GdNiIn4Ge2 (R-3m)

GdNiIn4Ge2 was modelled from GdNiAl4Ge2 (R-3m) by replacing Al by In.

PBEsol: plane-wave DFT (VASP), gave the structure
MACE-MPA-0: machine-learned potential, relaxed for itself

Computing times, on virtual CPUs of a shared Intel Xeon server
Method | k-points | One run
PBEsol (VASP) | 11×11×11 | 36 min on 16 CPUs
r2SCAN (VASP) | 11×11×11 | 67 min on 16 CPUs
MACE-MPA-0 | n/a | under 1 s on 1 CPU
One run is the wall time to compute the 8-atom cell from scratch, at fixed geometry with those k-points, plus any analysis of its bands, orbitals and charges, which differs between methods.

PBEsol: Without U the 4f levels lie too near the Fermi level. The density of states is a broadened average over interpolated bands, and can be 20% or more from the value at the Fermi level itself. The spins were started parallel, and another order may lie lower.

Property | PBEsol | MACE-MPA-0
Formation energy (eV/atom) | −0.309 | −0.265
Spin moment per atom (μB) | 0.87 | n/a
Volume per atom (Å³) | 21.95 | 23.00
Bulk modulus (GPa) | n/a | 62
Density of states at E_F (states/eV per atom) | 0.23 | n/a

It has no band gap in PBEsol.

At 0 K, MACE-MPA-0 finds no imaginary vibration in a supercell of 32 atoms.

{"space_group": "R-3m (No. 166, hexagonal axes)", "abc_angstrom": [4.343, 4.343, 32.249], "angles": [90, 90, 120], "sites": [["In", "6c", 0, 0, 0.1914], ["In", "6c", 0, 0, 0.4177], ["Ni", "3b", 0, 0, 0.5], ["Ge", "6c", 0, 0, 0.2847], ["Gd", "3a", 0, 0, 0]]}